Relaxed structures: RbNaCuAs

One point defect at a time was put into RbNaCuAs: As vacancy; Cu-on-As antisite; Xe interstitial. The perfect cell has 32 atoms. Its lattice was held, and the atoms relaxed.

RbNaCuAs (P21/m), relaxed in r2SCAN (our DFT code):
{"group": "P2_1/m", "cell": {"a": 6.407, "b": 5.348, "c": 6.537, "beta": 100.4}, "sites": [["As", "2e", 0.261, 0.25, 0.1933], ["Cu", "2a", 0, 0, 0], ["Na", "2e", 0.4354, 0.75, 0.1069], ["Rb", "2e", 0.2058, 0.75, 0.5505]]}

RbNaCuAs (P21/m), relaxed in PBEsol (our DFT code):
{"group": "P2_1/m", "cell": {"a": 6.367, "b": 5.341, "c": 6.381, "beta": 101.63}, "sites": [["As", "2e", 0.2643, 0.25, 0.1998], ["Cu", "2a", 0, 0, 0], ["Na", "2e", 0.4464, 0.75, 0.1179], ["Rb", "2e", 0.2012, 0.75, 0.5499]]}

RbNaCuAs (P21/m), relaxed in N12 (VASP):
{"group": "P2_1/m", "cell": {"a": 6.334, "b": 5.365, "c": 6.606, "beta": 99.86}, "sites": [["As", "2e", 0.2576, 0.25, 0.1955], ["Cu", "2a", 0, 0, 0], ["Na", "2e", 0.4331, 0.75, 0.1011], ["Rb", "2e", 0.2107, 0.75, 0.5496]]}

RbNaCuAs (P21/m), relaxed in AM05 (SIESTA):
{"group": "P2_1/m", "cell": {"a": 6.356, "b": 5.355, "c": 6.542, "beta": 100.57}, "sites": [["As", "2e", 0.2636, 0.25, 0.202], ["Cu", "2a", 0, 0, 0], ["Na", "2e", 0.44, 0.75, 0.1062], ["Rb", "2e", 0.2059, 0.75, 0.5474]]}

A neutral As vacancy in RbNaCuAs (P21/m), 32-atom cell, relaxed in r2SCAN (our DFT code):
31
Lattice="-5.1668 5.3484 -6.4783 5.1668 5.3484 6.4783 7.9009 0 -6.0414" pbc="T T T"
Na 2.864 6.656 -9.774
As 0.467 6.717 -8.011
Rb 4.582 4.011 -7.41
Cu -5.093 5.378 -6.396
Cu 1.34 5.366 -6.321
Cu 7.724 2.821 -5.924
Cu 7.724 5.201 -5.924
Rb -1.769 6.648 -5.055
Rb 4.638 1.355 -4.873
Rb 4.638 6.668 -4.873
As 2.166 4.011 -4.618
As 8.912 9.36 -4.323
Na 1.452 1.327 -3.551
Na 1.452 6.695 -3.551
Na 8.031 6.715 -3.295
Na 6.436 4.011 -2.772
Na -0.135 4.011 -2.673
Na 6.45 9.36 -2.587
As -0.844 1.34 -1.591
As -0.844 6.682 -1.591
As 5.634 6.654 -1.533
Rb 3.139 4.011 -1.209
Rb 3.236 9.36 -1.231
Rb 9.797 4.011 -0.883
Cu 6.532 2.694 0.149
Cu 6.532 5.329 0.149
Cu 0.074 7.992 0.082
Cu 6.507 8.005 0.157
Rb 3.398 6.723 1.424
As 7.407 4.011 1.863
Na 5.11 4.011 3.831

A neutral As vacancy in RbNaCuAs (P21/m), 32-atom cell, relaxed in PBEsol (our DFT code):
31
Lattice="-4.9653 5.3408 -6.3416 4.9653 5.3408 6.3416 7.794 0 -6.0743" pbc="T T T"
Cu 2.895 5.373 -12.325
Na 2.971 6.645 -9.63
As 0.523 6.71 -7.948
Rb 4.558 4.006 -7.352
Cu 1.388 5.36 -6.266
Cu 7.651 2.811 -5.953
Cu 7.651 5.2 -5.953
Cu 7.86 7.979 -5.983
Rb -1.683 6.685 -5.008
Rb 4.594 1.335 -4.909
Rb 4.594 6.676 -4.909
As 2.215 4.006 -4.577
As 8.802 9.346 -4.364
Na 1.513 1.329 -3.467
Na 1.513 6.682 -3.467
Na 7.937 6.707 -3.288
Na 6.282 4.006 -2.9
Na -0.167 4.006 -2.725
Na 6.284 9.346 -2.704
As -0.843 1.347 -1.576
As 5.488 6.642 -1.606
As -0.843 6.664 -1.576
Rb 3.099 4.006 -1.246
Rb 3.19 9.346 -1.21
Rb 9.562 4.006 -1.013
Cu 6.374 2.691 0.072
Cu 6.374 5.32 0.072
Cu 6.353 7.992 0.075
Rb 3.282 6.667 1.334
As 7.248 4.006 1.776
Na 4.923 4.006 3.701

A neutral As vacancy in RbNaCuAs (P21/m), 32-atom cell, relaxed in N12 (VASP):
31
Lattice="-5.2669 5.3648 -6.4569 5.2669 5.3648 6.4569 7.9354 0 -5.9268" pbc="T T T"
Na 2.808 6.682 -9.616
As 0.388 6.716 -7.892
Rb 4.591 4.024 -7.331
Cu -5.211 5.401 -6.387
Cu 1.317 5.367 -6.235
Cu 7.743 2.799 -5.787
Cu 7.743 5.248 -5.787
Rb -1.856 6.666 -5.006
Rb 4.648 1.339 -4.757
Rb 4.648 6.708 -4.757
As 2.222 4.024 -4.564
As 8.963 9.388 -4.256
Na 1.411 1.329 -3.517
Na 1.411 6.718 -3.517
Na 8.075 6.73 -3.159
Na 6.515 4.024 -2.747
Na -0.087 4.024 -2.644
Na 6.525 9.388 -2.505
As -0.896 1.365 -1.575
As -0.896 6.683 -1.575
As 5.655 6.696 -1.435
Rb 3.259 4.024 -1.209
Rb 3.26 9.388 -1.229
Rb 9.87 4.024 -0.891
Cu 0.056 8.011 0.07
Cu 6.602 2.698 0.198
Cu 6.602 5.349 0.198
Cu 6.584 8.045 0.222
Rb 3.411 6.746 1.451
As 7.526 4.024 1.874
Na 5.168 4.024 3.776

A neutral Cu-on-As antisite in RbNaCuAs (P21/m), 32-atom cell, relaxed in r2SCAN (our DFT code):
32
Lattice="-5.1668 5.3484 -6.4783 5.1668 5.3484 6.4783 7.9009 0 -6.0414" pbc="T T T"
Na 2.95 6.692 -9.767
As 0.523 6.708 -8.031
Rb 4.542 4.011 -7.408
Cu -5.09 5.363 -6.402
Cu 1.359 5.36 -6.323
Cu 7.556 2.825 -5.886
Cu 7.556 5.197 -5.886
Rb -1.701 6.576 -5.055
Rb 4.605 1.35 -4.86
Rb 4.605 6.672 -4.86
As 2.131 4.011 -4.589
Cu 9.013 4.011 -4.378
As 8.93 9.36 -4.329
Na 1.456 1.314 -3.508
Na 1.456 6.708 -3.508
Na 8.117 6.679 -3.288
Na 6.41 4.011 -2.825
Na -0.119 4.011 -2.617
Na 6.475 9.36 -2.623
As -0.842 1.33 -1.576
As -0.842 6.693 -1.576
As 5.69 6.663 -1.553
Rb 3.206 9.36 -1.265
Rb 3.21 4.011 -1.151
Rb 9.793 4.011 -0.852
Cu 6.546 2.691 0.147
Cu 6.546 5.332 0.147
Cu 0.077 8.008 0.077
Cu 6.525 8.011 0.156
Rb 3.466 6.795 1.423
As 7.38 4.011 1.878
Na 4.886 4.011 3.63

A neutral Cu-on-As antisite in RbNaCuAs (P21/m), 32-atom cell, relaxed in PBEsol (our DFT code):
32
Lattice="-4.9653 5.3408 -6.3416 4.9653 5.3408 6.3416 7.794 0 -6.0743" pbc="T T T"
Na 3.066 6.674 -9.624
As 0.584 6.697 -7.959
Rb 4.519 4.006 -7.356
Cu 1.409 5.347 -6.261
Cu -4.906 5.366 -6.273
Cu 7.545 2.8 -5.945
Cu 7.545 5.211 -5.945
Rb -1.615 6.582 -5.028
Rb 4.568 1.342 -4.888
Rb 4.568 6.669 -4.888
As 2.187 4.006 -4.536
Cu 8.927 4.006 -4.407
As 8.803 9.346 -4.389
Na 1.499 1.313 -3.415
Na 1.499 6.699 -3.415
Na 8.032 6.678 -3.282
Na 6.26 4.006 -2.911
Na -0.163 4.006 -2.673
Na 6.307 9.346 -2.738
As -0.883 1.332 -1.574
As -0.883 6.679 -1.574
As 5.549 6.655 -1.618
Rb 3.147 9.346 -1.262
Rb 3.144 4.006 -1.168
Rb 9.556 4.006 -0.942
Cu 6.385 2.685 0.08
Cu 6.385 5.326 0.08
Cu 0.06 7.986 0.068
Cu 6.374 8.005 0.08
Rb 3.35 6.77 1.314
As 7.222 4.006 1.796
Na 4.661 4.006 3.465

A neutral Cu-on-As antisite in RbNaCuAs (P21/m), 32-atom cell, relaxed in N12 (VASP):
32
Lattice="-5.2669 5.3648 -6.4569 5.2669 5.3648 6.4569 7.9354 0 -5.9268" pbc="T T T"
Na 2.897 6.686 -9.625
As 0.462 6.715 -7.914
Rb 4.558 4.024 -7.335
Cu -5.219 5.397 -6.403
Cu 1.349 5.368 -6.237
Cu 7.621 2.796 -5.79
Cu 7.621 5.251 -5.79
Rb -1.778 6.576 -5.012
Rb 4.621 1.357 -4.739
Rb 4.621 6.691 -4.739
As 2.176 4.024 -4.529
Cu 9.076 4.024 -4.276
As 8.974 9.388 -4.281
Na 1.403 1.316 -3.485
Na 1.403 6.732 -3.485
Na 8.164 6.726 -3.168
Na 6.474 4.024 -2.736
Na -0.089 4.024 -2.58
Na 6.544 9.388 -2.542
As -0.934 1.343 -1.578
As -0.934 6.704 -1.578
As 5.729 6.697 -1.458
Rb 3.219 9.388 -1.266
Rb 3.305 4.024 -1.15
Rb 9.864 4.024 -0.79
Cu 0.048 8.015 0.054
Cu 6.616 2.696 0.211
Cu 6.616 5.351 0.211
Cu 6.615 8.044 0.22
Rb 3.489 6.836 1.445
As 7.495 4.024 1.91
Na 4.96 4.024 3.608

A neutral Cu-on-As antisite in RbNaCuAs (P21/m), 32-atom cell, relaxed in AM05 (SIESTA):
32
Lattice="-5.1685 5.3549 -6.4215 5.1685 5.3549 6.4215 7.9085 0 -5.9923" pbc="T T T"
Cu 2.803 5.383 -12.322
Na 2.957 6.681 -9.604
As 0.459 6.713 -7.988
Rb 4.583 4.016 -7.342
Cu 1.366 5.36 -6.287
Cu 7.972 8.004 -5.901
Cu 7.636 2.807 -5.812
Cu 7.636 5.225 -5.812
Rb -1.742 6.598 -5.013
Rb 4.595 1.345 -4.83
Rb 4.595 6.688 -4.83
As 2.201 4.016 -4.541
Cu 9.058 4.016 -4.304
As 8.984 9.371 -4.279
Na 1.432 1.316 -3.484
Na 1.432 6.717 -3.484
Na 8.125 6.706 -3.183
Na 6.407 4.016 -2.873
Na 6.477 9.371 -2.659
Na -0.1 4.016 -2.599
As -0.913 1.338 -1.575
As -0.913 6.694 -1.575
As 5.628 6.674 -1.566
Rb 3.226 9.371 -1.256
Rb 3.227 4.016 -1.151
Rb 9.813 4.016 -0.868
Cu 6.546 2.694 0.127
Cu 6.546 5.339 0.127
Cu 6.535 8.027 0.135
Rb 3.427 6.79 1.408
As 7.43 4.016 1.867
Na 4.925 4.016 3.615

A neutral Xe interstitial in RbNaCuAs (P21/m), 32-atom cell, relaxed in r2SCAN (our DFT code):
33
Lattice="-5.1668 5.3484 -6.4783 5.1668 5.3484 6.4783 7.9009 0 -6.0414" pbc="T T T"
Na 2.708 6.727 -9.638
As 0.353 6.724 -7.841
Rb 4.591 4.011 -7.438
Cu 1.344 5.333 -6.297
Cu 1.608 8.01 -6.325
Cu 7.778 2.674 -6.067
Cu 7.778 5.348 -6.067
Cu 7.834 0.069 -5.988
Cu 7.834 7.953 -5.988
Rb -1.996 6.226 -5.1
Rb 4.779 1.412 -4.874
Rb 4.779 6.611 -4.874
As 2.275 4.011 -4.641
As 8.285 4.011 -4.285
As 8.581 9.36 -4.312
Na 1.488 6.728 -3.713
Na 7.875 6.644 -3.16
Na -0.049 4.011 -2.741
Na 6.281 9.36 -2.588
Na 6.152 4.011 -2.413
Na 0.428 9.36 -2.311
As -0.79 1.324 -1.78
As -0.79 6.698 -1.78
Rb 2.923 4.011 -1.355
As 5.52 6.646 -1.363
Rb 3.37 9.36 -1.328
Rb 9.893 4.011 -1.102
Cu 6.775 5.361 0.154
Cu 6.51 8.038 0.181
Rb 3.171 7.145 1.378
Xe 4.012 4.011 1.793
As 7.833 4.011 1.788
Na 6.655 6.643 2.765

A neutral Xe interstitial in RbNaCuAs (P21/m), 32-atom cell, relaxed in PBEsol (our DFT code):
33
Lattice="-4.9653 5.3408 -6.3416 4.9653 5.3408 6.3416 7.794 0 -6.0743" pbc="T T T"
Na 2.82 6.719 -9.481
As 0.421 6.745 -7.777
Rb 4.53 4.006 -7.426
Cu 1.397 5.334 -6.261
Cu 1.685 8.011 -6.263
Cu 7.655 2.689 -6.103
Cu 7.655 5.322 -6.103
Cu 7.693 0.102 -5.987
Cu 7.693 7.91 -5.987
Rb -1.949 6.314 -5.064
Rb 4.709 1.454 -4.908
Rb 4.709 6.557 -4.908
As 2.288 4.006 -4.602
As 2.764 9.346 -4.625
As 8.49 9.346 -4.375
As 8.248 4.006 -4.336
Na 1.522 1.287 -3.64
Na 1.522 6.724 -3.64
Na 7.785 6.633 -3.139
Na 6.034 9.346 -2.885
Na -0.11 4.006 -2.796
Na 6.031 4.006 -2.541
Na 0.483 9.346 -2.186
As -0.81 1.326 -1.762
As -0.81 6.685 -1.762
Rb 2.853 4.006 -1.363
As 5.386 6.607 -1.435
Rb 9.695 4.006 -1.19
Rb 3.388 9.346 -1.25
Cu 6.651 5.341 0.078
Cu 6.363 8.018 0.081
Rb 3.017 7.038 1.277
Xe 4.022 4.006 1.712

A neutral Xe interstitial in RbNaCuAs (P21/m), 32-atom cell, relaxed in N12 (VASP):
33
Lattice="-5.2669 5.3648 -6.4569 5.2669 5.3648 6.4569 7.9354 0 -5.9268" pbc="T T T"
Na 2.633 6.759 -9.53
As 0.288 6.75 -7.749
Rb 4.586 4.024 -7.35
Cu 1.603 8.025 -6.28
Cu 1.307 5.35 -6.232
Cu 7.859 0.067 -5.855
Cu 7.796 2.692 -5.938
Cu 7.796 5.355 -5.938
Cu 7.859 7.981 -5.855
Rb -2.101 6.288 -5.05
Rb 4.757 1.397 -4.767
Rb 4.757 6.65 -4.767
As 2.268 4.024 -4.598
As 8.459 4.024 -4.199
As 8.689 9.388 -4.222
Na 1.406 6.753 -3.679
Na 7.9 6.653 -3.073
Na -0.079 4.024 -2.715
Na 6.4 9.388 -2.493
Na 6.248 4.024 -2.37
Na 0.418 9.388 -2.255
As -0.852 1.326 -1.734
As -0.852 6.722 -1.734
Rb 2.935 4.024 -1.34
As 5.555 6.662 -1.292
Rb 3.439 9.388 -1.327
Rb 10.01 4.024 -1.042
Cu 6.87 5.387 0.177
Cu 6.574 8.062 0.225
Rb 3.166 7.124 1.407
Xe 4.154 4.024 1.768
As 7.935 4.024 1.79
Na 6.673 6.659 2.778
